TiMo2Al (P4/mmm)

This crystal was built from TiW2Al (P4/mmm; itself made from TiCo2Al by substitution) by replacing W by Mo.

How was it computed?
Structure relaxed by PBEsol in a DFT program. Relaxed separately: the machine-learned potential PET-OMAD-S.

Computing times, on virtual CPUs of a shared Intel Xeon (Granite Rapids) server
Method | k-points | One run
PBEsol | 11×11×6 | 20 s on 1 CPU
r2SCAN | 11×11×6 | 10 s on 1 CPU
PET-OMAD-S | n/a | under 1 s on 1 CPU
One run is the wall time to compute the 4-atom cell from scratch, at fixed geometry with those k-points, plus any analysis of its bands, orbitals and charges, which differs between methods.

PBEsol: This metal's phonons change too much with the k-mesh or smearing to give. The plasma energy is the unscreened one, from the bands' slopes on the Fermi surface, which was sampled on a fine grid of its own, and not on the k-mesh. It is not the plasmon's energy, which is shifted by transitions between bands. Among metals that have been measured, Drude fits to optical data mostly come within 10% of such values for simple and noble metals. They are up to about 40% lower for transition metals and their compounds, and lower still for strongly correlated ones. The mean over directions is a root mean square, and can be far from the value in any one direction: here the values in the basal plane and along c differ by a factor of up to 2.1. The resistivity is only the part that phonons cause in a perfect, ordered crystal, by the Boltzmann equation with harmonic phonons and no thermal expansion. In tests, half of 39 compounds measured 1.2 to 2 times PBEsol's, in part from their defects. A third measured more, carbides often several times as much, and a few somewhat less. The mean over directions is the inverse of the mean conductivity, and is near a polycrystal's value.

What does the calculation predict?
Formation energy (eV/atom): PBEsol gives −0.103, PET-OMAD-S gives −0.069
Volume per atom (Å³): PBEsol gives 15.36, PET-OMAD-S gives 15.32
Resistivity from phonons at 300 K (mean over directions), in μΩ cm: PBEsol gives 21.2
Drude plasma energy (mean over directions), in eV: PBEsol gives 4.70

It has no band gap in PBEsol, and the states at the Fermi level are mainly Mo d and Ti d. The force field EAM has no result, as it relaxes the crystal to another structure.

What is known of its stability?
At 0 K, PBEsol finds no imaginary vibration in a supercell of 72 atoms.

Where are the atoms?
The crystal is tetragonal (P4/mmm). Its primitive cell in POSCAR format:
TiMo2Al
1.0
3.3101 0 0
0 3.3101 0
0 0 5.6079
Al Ti Mo
1 1 2
Direct
0 0 0
0 0 0.5
0.5 0.5 0.2246
0.5 0.5 0.7754